Relaxed structures from a DFT study of Sb on Ge's site in GeO2 (P42/mnm)

They can include metastable forms and reference structures, such as a clean host or a free molecule. Learned potentials proposed many of the starting structures, and made any amorphous part.

A periodic cell (Ge31O64Sb, charge +1), relaxed in r2SCAN:
96
Lattice="0 8.8233 -5.7402 8.8233 0 -5.7402 -8.8233 0 -5.7402" pbc="T T T"
O 0.877 7.944 -15.718
O -1.35 7.476 -14.351
O 0.861 3.547 -12.919
O -0.859 5.268 -12.915
Ge -2.204 6.621 -12.908
Ge 2.213 6.61 -12.914
O -3.559 7.965 -12.914
O 0.864 7.959 -12.9
O 5.277 7.963 -12.919
O -1.331 3.039 -11.482
Ge 0.004 4.413 -11.482
O -3.066 5.758 -11.482
O 1.353 5.753 -11.482
O 7.439 7.443 -11.482
O -5.787 7.496 -11.482
O -1.345 7.48 -11.482
O 3.07 7.471 -11.482
Ge 4.41 8.819 -11.482
O -3.561 3.56 -10.051
O -5.263 5.265 -10.051
Ge -2.204 6.621 -10.055
O 0.864 7.959 -10.064
O -0.878 0.881 -9.978
Ge -2.238 2.238 -10.037
Ge 2.236 2.237 -10.026
O 0.86 3.546 -10.045
O 5.267 3.556 -10.045
O -0.859 5.267 -10.049
O 3.555 5.269 -10.045
Ge -6.586 6.588 -10.037
Ge 2.213 6.611 -10.049
Ge 6.587 6.589 -10.026
O -3.559 7.965 -10.049
O 5.277 7.963 -10.045
Ge -0.001 0.001 -8.55
O 1.349 1.349 -8.611
O -3.072 1.354 -8.608
O 5.75 1.354 -8.615
O -5.752 3.073 -8.63
O -1.355 3.074 -8.608
O 3.071 3.073 -8.594
O 7.469 3.074 -8.615
Ge -4.412 4.413 -8.609
Ge -0.001 4.412 -8.612
Ge 4.411 4.413 -8.615
O -7.47 5.751 -8.609
O -3.072 5.752 -8.63
O 1.355 5.751 -8.615
O 5.752 5.753 -8.594
O -5.752 7.471 -8.608
O -1.35 7.476 -8.613
O 3.071 7.471 -8.615
O -5.277 0.863 -7.178
O -0.865 0.867 -7.16
O 3.557 0.86 -7.174
Ge -6.588 2.237 -7.197
Ge -2.215 2.214 -7.174
Ge 2.203 2.204 -7.168
Ge 6.585 2.238 -7.186
O -3.557 3.556 -7.178
O 0.858 3.557 -7.174
O 5.263 3.561 -7.173
O -5.268 5.269 -7.178
O -0.86 5.28 -7.178
O 3.56 5.266 -7.173
Ge -2.236 6.589 -7.198
Ge 2.237 6.587 -7.186
O 0.877 7.944 -7.246
Ge -4.412 0.007 -5.742
Ge -0.001 0.001 -5.742
O 1.345 1.345 -5.741
O 5.784 1.331 -5.741
O -7.44 1.383 -5.741
O -3.072 1.355 -5.741
O -5.752 3.074 -5.742
O -1.355 3.074 -5.741
O 3.064 3.067 -5.742
Ge -4.412 4.413 -5.742
Ge -0.006 4.412 -5.742
Ge 4.411 4.412 -5.742
O -3.072 5.752 -5.742
O 1.332 5.784 -5.741
O -5.278 0.863 -4.305
O -0.865 0.867 -4.324
O 3.557 0.86 -4.309
Ge -2.214 2.215 -4.309
Ge 2.203 2.204 -4.314
O 0.858 3.557 -4.309
O -0.861 5.28 -4.305
Ge -4.412 0.001 -2.872
Ge -0.001 0.001 -2.932
Ge 4.411 0.001 -2.872
O 1.349 1.349 -2.872
Ge -0.001 4.412 -2.872
O -0.879 0.88 -1.505
Sb 0.001 0.001 -0.002

A periodic cell (Ge77O156Sb, charge +1), relaxed in r2SCAN:
234
Lattice="0 13.235 2.8701 -13.235 0 2.8701 8.8233 4.4117 11.4803" pbc="T T T"
Sb 0 0 -0.001
O -5.264 0.861 1.433
Ge -2.243 2.244 1.445
O -0.861 5.264 1.433
O -0.878 0.879 1.502
O -7.475 1.349 2.868
O 1.348 1.349 2.871
O -11.853 1.382 2.87
O -3.071 1.355 2.872
O -10.161 3.074 2.87
O -5.758 3.066 2.868
O -1.355 3.071 2.872
Ge -8.814 4.421 2.87
Ge -4.42 4.42 2.872
Ge 0 4.415 2.872
O -7.474 5.761 2.87
O -3.066 5.759 2.868
O 1.347 5.761 2.87
O -5.761 7.474 2.87
O -1.349 7.476 2.868
Ge -4.421 8.814 2.87
Ge -0.005 8.819 2.87
O -3.074 10.161 2.87
O -1.382 11.854 2.871
O -9.686 0.863 4.305
Ge -10.996 2.239 4.328
Ge -6.616 2.207 4.304
Ge -2.215 2.214 4.311
Ge 2.205 2.205 4.315
O -12.373 3.549 4.306
O -7.964 3.554 4.306
O -3.557 3.557 4.3
O 0.857 3.552 4.305
O -9.68 5.27 4.307
O -5.272 5.272 4.304
O -0.857 5.272 4.305
Ge -11.026 6.618 4.307
Ge -6.615 6.615 4.305
Ge -2.207 6.617 4.303
Ge 2.208 6.617 4.306
O -7.959 7.959 4.303
O -3.554 7.965 4.306
O 0.861 7.972 4.303
O -9.669 9.669 4.312
O -5.27 9.681 4.307
O -0.862 9.688 4.305
Ge -6.618 11.026 4.307
Ge -2.239 10.997 4.328
O -3.55 12.373 4.307
O 0.877 12.357 4.373
O -5.758 3.065 5.737
O -1.349 3.066 5.741
O 3.065 3.063 5.743
Ge -8.813 4.421 5.743
Ge -4.411 4.412 5.733
Ge 0 4.413 5.741
O -7.473 5.762 5.741
O -3.064 5.759 5.737
O 1.347 5.761 5.739
O -10.168 7.477 5.741
O -5.762 7.474 5.74
O -1.348 7.479 5.736
O 3.065 7.478 5.74
Ge -8.805 8.805 5.742
Ge -4.421 8.813 5.743
Ge -0.001 8.82 5.742
O -11.9 10.192 5.74
O -7.476 10.168 5.742
O 1.354 10.165 5.742
O -10.192 11.901 5.74
O -5.761 11.888 5.74
O -1.349 11.888 5.741
Ge -8.818 13.241 5.74
Ge -4.415 13.235 5.743
O -10.163 3.073 5.756
O -3.072 10.162 5.757
Ge -0.001 13.236 5.808
Ge -6.618 2.205 7.171
Ge -2.206 2.206 7.175
O -7.962 3.556 7.176
O -3.552 3.552 7.165
O 0.86 3.554 7.175
O 5.273 3.555 7.176
O -9.679 5.273 7.176
O -5.269 5.27 7.165
O -0.857 5.271 7.174
O 3.553 5.27 7.175
Ge -6.613 6.613 7.177
Ge -2.204 6.618 7.17
Ge 2.206 6.618 7.175
O -7.958 7.958 7.179
O -3.556 7.962 7.176
O 0.858 7.965 7.175
O -9.669 9.67 7.17
O -5.272 9.679 7.176
O -0.857 9.685 7.175
O 3.554 9.681 7.171
Ge -10.992 10.992 7.185
Ge -6.617 11.027 7.177
Ge -2.205 11.031 7.186
Ge 2.211 11.023 7.179
O -7.972 12.374 7.173
O -3.552 12.378 7.176
O 0.861 12.373 7.2
O -5.272 14.093 7.175
O -0.863 14.099 7.199
O -5.757 3.065 8.604
O -1.345 3.063 8.609
O 3.066 3.064 8.614
Ge -8.823 4.412 8.61
Ge -4.409 4.41 8.586
Ge 0.002 4.412 8.609
Ge 4.408 4.411 8.609
O -7.476 5.76 8.611
O -3.064 5.757 8.603
O 1.35 5.759 8.611
O 5.754 5.765 8.609
O -5.76 7.477 8.611
O -1.348 7.476 8.607
O 3.066 7.477 8.61
Ge -8.815 8.816 8.614
Ge -4.411 8.823 8.61
Ge 0 8.823 8.61
Ge 4.404 8.832 8.607
O -7.478 10.17 8.61
O -3.063 10.171 8.613
O 1.348 10.17 8.61
O -10.165 11.882 8.612
O -5.761 11.888 8.609
O -1.348 11.89 8.617
O 3.064 11.887 8.61
Ge -8.82 13.236 8.612
Ge -4.413 13.235 8.612
Ge -0.002 13.237 8.635
Ge 4.411 13.235 8.61
O -7.478 14.583 8.607
O -3.066 14.584 8.611
O 1.345 14.582 8.617
O -3.548 3.548 10.021
O 0.86 3.554 10.045
O -5.272 5.273 10.021
O -0.859 5.269 10.045
O 3.56 5.273 10.048
Ge -6.623 6.624 10.041
Ge -2.207 6.616 10.035
Ge 2.205 6.62 10.044
Ge 6.58 6.655 10.036
O -7.966 7.966 10.049
O -3.555 7.962 10.046
O 0.86 7.968 10.044
O -5.269 9.682 10.045
O -0.856 9.685 10.045
O 3.547 9.689 10.041
Ge -6.617 11.029 10.046
Ge 2.202 11.034 10.044
O -7.965 12.377 10.046
O -3.554 12.376 10.046
O 5.267 12.374 10.044
O -9.684 14.092 10.045
O -5.271 14.092 10.045
O 3.55 14.091 10.045
Ge 2.206 15.442 10.05
O 5.258 7.977 10.05
Ge -2.207 11.029 10.05
O 0.858 12.377 10.055
O -0.86 14.095 10.056
Ge -4.411 4.411 11.413
Ge 0.004 4.412 11.478
Ge 4.406 4.406 11.481
O 5.78 5.746 11.481
O -3.062 5.759 11.479
O 1.349 5.759 11.48
O -5.765 7.482 11.479
O -1.339 7.484 11.464
O 3.065 7.479 11.479
O 7.489 7.455 11.48
Ge -4.41 8.827 11.479
Ge 0.009 8.834 11.478
Ge 4.393 8.842 11.479
O -7.477 10.169 11.48
O -3.063 10.169 11.484
O 1.35 10.174 11.48
O 5.756 10.171 11.479
O -5.759 11.886 11.482
O -1.348 11.888 11.484
O 3.062 11.885 11.48
Ge -4.412 13.234 11.48
Ge -0.001 13.235 11.487
Ge 4.402 13.226 11.478
O -7.477 14.583 11.477
O -3.062 14.581 11.48
O 1.347 14.583 11.484
O 5.751 14.574 11.464
O -5.29 5.29 12.848
O -0.862 5.274 12.914
Ge -2.172 6.65 12.892
Ge 2.206 6.621 12.913
O -3.549 7.96 12.915
O 0.858 7.967 12.913
O 5.258 7.978 12.909
O -5.273 9.675 12.918
O -0.858 9.682 12.915
O 3.547 9.688 12.917
Ge -6.62 11.03 12.914
Ge -2.205 11.03 12.917
Ge 2.203 11.032 12.915
Ge 6.615 11.03 12.913
O -3.554 12.375 12.916
O 0.86 12.375 12.917
O 5.269 12.377 12.914
O -5.269 14.095 12.916
O -0.855 14.09 12.921
O 3.553 14.093 12.915
O 7.962 14.099 12.914
Ge -6.617 15.442 12.905
Ge -2.197 15.433 12.91
Ge 2.205 15.44 12.917
Ge 6.585 15.408 12.893
O 5.275 16.785 12.915
Ge -4.412 13.232 14.348
Ge 0.008 13.227 14.349
O -3.056 14.576 14.349
O -5.76 16.298 14.349
O -1.341 16.292 14.349
Ge -4.406 8.828 14.351
O -3.062 10.171 14.353
O -5.759 11.886 14.351
O -1.346 11.888 14.353
O 1.347 14.581 14.353
O 3.063 16.298 14.353
O -3.534 16.768 15.718
O -3.551 12.383 15.787
Ge -2.168 15.403 15.776
O 0.852 16.786 15.787

A periodic cell (Ge31O64Sb, charge +1), relaxed in HSE06:
96
Lattice="0 8.8233 -5.7402 8.8233 0 -5.7402 -8.8233 0 -5.7402" pbc="T T T"
O 0.872 7.95 -15.717
O -1.355 7.471 -14.347
O 0.857 3.552 -12.918
O -0.853 5.263 -12.914
Ge -2.206 6.619 -12.908
Ge 2.213 6.61 -12.914
O -3.563 7.971 -12.914
O 0.858 7.966 -12.9
O 5.272 7.966 -12.918
O -1.342 3.039 -11.482
Ge 0.006 4.414 -11.481
O -3.062 5.763 -11.482
O 1.358 5.758 -11.482
O -5.787 7.484 -11.482
O -1.351 7.474 -11.482
O 3.065 7.466 -11.482
Ge 4.41 8.818 -11.481
O -3.564 3.564 -10.051
O -5.26 5.261 -10.051
Ge -2.206 6.619 -10.055
O 0.858 7.965 -10.064
O -0.873 0.875 -9.977
Ge -2.241 2.241 -10.036
Ge 2.235 2.237 -10.026
O 0.857 3.551 -10.045
O 5.262 3.561 -10.045
O -0.854 5.263 -10.049
O 3.56 5.264 -10.045
Ge -6.584 6.584 -10.036
Ge 2.214 6.61 -10.049
Ge 6.588 6.589 -10.026
O -3.563 7.971 -10.049
O 5.272 7.966 -10.045
O -3.068 1.36 -8.608
O 1.354 1.355 -8.607
O 5.755 1.36 -8.615
O -5.758 3.068 -8.626
O -1.361 3.07 -8.608
O 3.066 3.068 -8.598
O 7.463 3.07 -8.615
Ge -4.412 4.413 -8.608
Ge -0.001 4.413 -8.612
Ge 4.411 4.413 -8.616
O -7.464 5.756 -8.608
O -3.067 5.758 -8.626
O 1.359 5.755 -8.615
O 5.756 5.757 -8.598
O -5.756 7.465 -8.608
O -1.355 7.471 -8.616
O 3.067 7.465 -8.615
Ge -0.001 0.001 -8.546
O -5.273 0.86 -7.179
O -0.859 0.86 -7.159
O 3.562 0.854 -7.174
Ge -6.588 2.237 -7.197
Ge -2.215 2.215 -7.174
Ge 2.205 2.206 -7.168
Ge 6.583 2.241 -7.188
O -3.562 3.561 -7.178
O 0.852 3.562 -7.174
O 5.259 3.564 -7.173
O -5.263 5.264 -7.179
O -0.858 5.274 -7.178
O 3.564 5.262 -7.173
Ge -2.236 6.589 -7.197
Ge 2.24 6.584 -7.188
O 0.871 7.951 -7.246
Ge -4.411 0.007 -5.742
Ge -0.001 0.001 -5.741
O 5.785 1.342 -5.742
O -7.442 1.382 -5.742
O -3.066 1.359 -5.742
O 1.35 1.351 -5.742
O -5.756 3.069 -5.742
O -1.36 3.067 -5.742
O 3.061 3.063 -5.742
Ge -4.412 4.413 -5.742
Ge -0.007 4.411 -5.742
Ge 4.411 4.412 -5.742
O -3.068 5.756 -5.742
O 1.341 5.785 -5.742
O -1.383 7.443 -5.742
O -5.273 0.86 -4.305
O -0.86 0.861 -4.324
O 3.561 0.855 -4.309
Ge -2.215 2.216 -4.309
Ge 2.204 2.206 -4.315
O 0.852 3.562 -4.309
O -0.858 5.274 -4.305
Ge -4.412 0.001 -2.872
Ge -0.001 0.001 -2.938
Ge 4.411 0.001 -2.872
O 1.354 1.355 -2.875
Ge -0.001 4.413 -2.872
O -0.873 0.874 -1.506
Sb -0.001 0.001 0

A periodic cell (Ge31O64Sb, net moment 1 μB), relaxed in HSE06:
96
Lattice="0 8.8233 -5.7402 8.8233 0 -5.7402 -8.8233 0 -5.7402" pbc="T T T"
O 0.882 7.946 -15.704
O -1.353 7.474 -14.347
O 0.86 3.554 -12.92
O -0.854 5.268 -12.915
Ge -2.203 6.622 -12.911
Ge 2.216 6.612 -12.915
O -3.558 7.97 -12.916
O 0.863 7.965 -12.897
O 5.274 7.969 -12.921
O -1.339 3.046 -11.484
Ge 0.006 4.416 -11.483
O -3.061 5.763 -11.484
O 1.36 5.758 -11.484
O -5.782 7.488 -11.484
O -1.348 7.479 -11.484
O 3.07 7.47 -11.484
Ge 4.413 8.822 -11.483
O -3.561 3.565 -10.054
O -5.259 5.267 -10.054
O -0.854 5.269 -10.052
Ge -2.204 6.622 -10.058
Ge 2.216 6.612 -10.052
O -3.559 7.971 -10.053
O 0.863 7.965 -10.072
O -0.878 0.886 -9.964
Ge -2.236 2.242 -10.035
Ge 2.24 2.242 -10.028
O 0.86 3.553 -10.047
O 5.266 3.562 -10.045
O 3.561 5.269 -10.046
Ge -6.584 6.59 -10.036
Ge 6.588 6.589 -10.029
O 5.274 7.968 -10.046
O -3.072 1.362 -8.606
O 1.357 1.357 -8.607
O 5.751 1.363 -8.622
O -5.753 3.075 -8.63
O -1.359 3.08 -8.606
O 3.071 3.075 -8.598
O 7.465 3.078 -8.622
Ge -4.41 4.415 -8.611
Ge 0.002 4.416 -8.614
Ge 4.413 4.416 -8.617
O -7.462 5.752 -8.606
O -3.068 5.757 -8.629
O 1.362 5.751 -8.622
O 5.756 5.757 -8.599
O -5.748 7.468 -8.606
O -1.354 7.474 -8.62
O 3.075 7.468 -8.622
Ge 0.001 0.004 -8.545
O 0.88 7.945 -7.264
O -5.271 0.864 -7.181
O -0.86 0.866 -7.157
O 3.562 0.861 -7.175
Ge -6.584 2.242 -7.2
Ge -2.214 2.219 -7.176
Ge 2.207 2.208 -7.17
Ge 6.587 2.242 -7.192
O -3.558 3.562 -7.182
O 0.857 3.562 -7.176
O 5.263 3.565 -7.174
O -5.263 5.269 -7.183
O -0.856 5.278 -7.182
O 3.564 5.267 -7.174
Ge -2.236 6.59 -7.199
Ge 2.239 6.59 -7.193
Ge -4.41 0.009 -5.745
Ge 0.002 0.004 -5.744
O 5.784 1.343 -5.744
O -7.431 1.393 -5.744
O -3.067 1.361 -5.744
O 1.351 1.352 -5.744
O -5.747 3.08 -5.743
O -1.357 3.074 -5.744
O 3.064 3.068 -5.744
Ge -4.41 4.416 -5.744
Ge -0.003 4.415 -5.745
Ge 4.413 4.416 -5.744
O -3.074 5.751 -5.744
O 1.343 5.785 -5.744
O -1.389 7.439 -5.744
O -5.271 0.863 -4.307
O -0.86 0.866 -4.331
O 3.561 0.861 -4.311
Ge -2.214 2.219 -4.313
Ge 2.206 2.209 -4.318
O 0.857 3.563 -4.312
O -0.856 5.277 -4.307
Ge -4.41 0.004 -2.874
Ge 0.002 0.003 -2.944
Ge 4.413 0.004 -2.873
O 1.356 1.358 -2.88
Ge 0.002 4.416 -2.873
O -0.879 0.885 -1.524
Sb 0.002 0.003 -0.003

A periodic cell (Ge31O64Sb, charge +1), relaxed in DD-RSH-CAM:
96
Lattice="0 8.8233 -5.7402 8.8233 0 -5.7402 -8.8233 0 -5.7402" pbc="T T T"
O 0.868 7.955 -15.72
O -1.359 7.467 -14.347
O 0.854 3.555 -12.918
O -0.85 5.259 -12.914
Ge -2.207 6.618 -12.909
Ge 2.213 6.61 -12.914
O -3.566 7.974 -12.914
O 0.854 7.97 -12.901
O 5.268 7.969 -12.918
O -1.348 3.038 -11.482
Ge 0.006 4.415 -11.482
O -3.059 5.766 -11.482
O 1.362 5.762 -11.482
O -5.787 7.478 -11.482
O -1.355 7.471 -11.482
O 3.061 7.463 -11.482
Ge 4.409 8.818 -11.481
O -3.567 3.567 -10.051
O -5.257 5.259 -10.051
Ge -2.206 6.618 -10.055
O 0.854 7.969 -10.063
O -0.869 0.87 -9.981
Ge -2.241 2.242 -10.035
Ge 2.234 2.235 -10.027
O 0.855 3.555 -10.045
O 5.259 3.564 -10.045
O -0.85 5.26 -10.049
O 3.564 5.261 -10.045
Ge -6.583 6.583 -10.035
Ge 2.214 6.61 -10.049
Ge 6.589 6.59 -10.027
O -3.566 7.974 -10.049
O 5.268 7.968 -10.045
O -3.065 1.363 -8.608
O 1.357 1.358 -8.606
O 5.758 1.363 -8.615
O -5.761 3.064 -8.624
O -1.364 3.066 -8.608
O 3.062 3.064 -8.6
O 7.46 3.066 -8.615
Ge -4.412 4.413 -8.608
Ge -0.001 4.413 -8.612
Ge 4.411 4.413 -8.616
O -7.461 5.759 -8.608
O -3.063 5.761 -8.623
O 1.362 5.759 -8.615
O 5.76 5.761 -8.6
O -5.759 7.462 -8.608
O -1.359 7.467 -8.617
O 3.064 7.462 -8.615
Ge -0.001 0.001 -8.547
O -5.269 0.857 -7.179
O -0.855 0.856 -7.16
O 3.565 0.851 -7.174
Ge -6.589 2.236 -7.196
Ge -2.215 2.215 -7.174
Ge 2.206 2.207 -7.168
Ge 6.582 2.242 -7.188
O -3.565 3.564 -7.178
O 0.849 3.566 -7.174
O 5.256 3.567 -7.173
O -5.26 5.261 -7.179
O -0.855 5.27 -7.178
O 3.566 5.259 -7.173
Ge -2.235 6.59 -7.196
Ge 2.24 6.584 -7.189
O 0.867 7.956 -7.243
Ge -4.41 0.008 -5.742
Ge 0 0.001 -5.741
O 5.786 1.348 -5.742
O -7.443 1.381 -5.742
O -3.062 1.363 -5.742
O 1.354 1.355 -5.742
O -5.759 3.066 -5.742
O -1.363 3.063 -5.742
O 3.058 3.06 -5.742
Ge -4.412 4.413 -5.742
Ge -0.007 4.411 -5.742
Ge 4.411 4.412 -5.742
O -3.065 5.759 -5.742
O 1.347 5.786 -5.742
O -1.382 7.444 -5.742
O -5.269 0.857 -4.305
O -0.855 0.856 -4.323
O 3.564 0.851 -4.309
Ge -2.215 2.216 -4.309
Ge 2.205 2.207 -4.315
O 0.849 3.566 -4.309
O -0.856 5.27 -4.305
Ge -4.412 0.001 -2.872
Ge -0.001 0.001 -2.938
Ge 4.411 0.001 -2.872
O 1.357 1.358 -2.876
Ge -0.001 4.413 -2.872
O -0.868 0.869 -1.503
Sb -0.001 0.001 0

A periodic cell (Ge31O64Sb, net moment 1 μB), relaxed in DD-RSH-CAM:
96
Lattice="0 8.8233 -5.7402 8.8233 0 -5.7402 -8.8233 0 -5.7402" pbc="T T T"
O 0.878 7.95 -15.705
O -1.357 7.47 -14.346
O 0.857 3.558 -12.92
O -0.851 5.265 -12.915
Ge -2.204 6.621 -12.911
Ge 2.216 6.612 -12.915
O -3.561 7.973 -12.916
O 0.859 7.969 -12.897
O 5.27 7.972 -12.921
O -1.345 3.045 -11.483
Ge 0.007 4.416 -11.483
O -3.058 5.767 -11.484
O 1.363 5.761 -11.484
O -5.782 7.482 -11.484
O -1.352 7.475 -11.484
O 3.067 7.467 -11.484
Ge 4.413 8.822 -11.483
O -3.563 3.568 -10.054
O -5.257 5.264 -10.054
O -0.851 5.266 -10.052
Ge -2.204 6.622 -10.057
Ge 2.216 6.612 -10.052
O -3.562 7.974 -10.053
O 0.859 7.969 -10.072
O -0.875 0.882 -9.965
Ge -2.236 2.243 -10.034
Ge 2.239 2.241 -10.029
O 0.858 3.557 -10.047
O 5.263 3.565 -10.045
O 3.564 5.266 -10.045
Ge -6.584 6.59 -10.035
Ge 6.589 6.59 -10.03
O 5.27 7.971 -10.046
O -3.069 1.366 -8.606
O 1.361 1.361 -8.606
O 5.754 1.366 -8.622
O -5.756 3.071 -8.628
O -1.362 3.076 -8.606
O 3.068 3.071 -8.6
O 7.461 3.075 -8.622
Ge -4.41 4.415 -8.611
Ge 0.002 4.416 -8.614
Ge 4.413 4.416 -8.617
O -7.458 5.756 -8.606
O -3.065 5.761 -8.627
O 1.365 5.755 -8.622
O 5.759 5.76 -8.601
O -5.751 7.465 -8.606
O -1.358 7.47 -8.622
O 3.072 7.465 -8.622
Ge 0.002 0.004 -8.545
O 0.877 7.949 -7.262
O -5.267 0.862 -7.181
O -0.856 0.862 -7.157
O 3.565 0.857 -7.175
Ge -6.585 2.241 -7.198
Ge -2.214 2.219 -7.176
Ge 2.208 2.209 -7.17
Ge 6.587 2.242 -7.193
O -3.561 3.565 -7.183
O 0.854 3.566 -7.176
O 5.26 3.568 -7.174
O -5.26 5.266 -7.183
O -0.854 5.274 -7.182
O 3.567 5.264 -7.174
Ge -2.235 6.591 -7.198
Ge 2.239 6.59 -7.194
Ge -4.41 0.009 -5.745
Ge 0.002 0.004 -5.744
O 5.785 1.35 -5.744
O -7.431 1.393 -5.745
O -3.063 1.364 -5.744
O 1.354 1.356 -5.744
O -5.749 3.077 -5.743
O -1.36 3.07 -5.744
O 3.062 3.065 -5.744
Ge -4.41 4.416 -5.744
Ge -0.003 4.415 -5.745
Ge 4.413 4.416 -5.744
O -3.071 5.754 -5.744
O 1.349 5.785 -5.744
O -1.389 7.438 -5.744
O -5.267 0.861 -4.307
O -0.856 0.862 -4.33
O 3.565 0.858 -4.311
Ge -2.213 2.219 -4.313
Ge 2.207 2.21 -4.318
O 0.853 3.566 -4.312
O -0.853 5.273 -4.307
Ge -4.411 0.004 -2.874
Ge 0.002 0.003 -2.943
Ge 4.413 0.004 -2.873
O 1.359 1.362 -2.881
Ge 0.002 4.416 -2.873
O -0.875 0.881 -1.523
Sb 0.002 0.002 -0.003
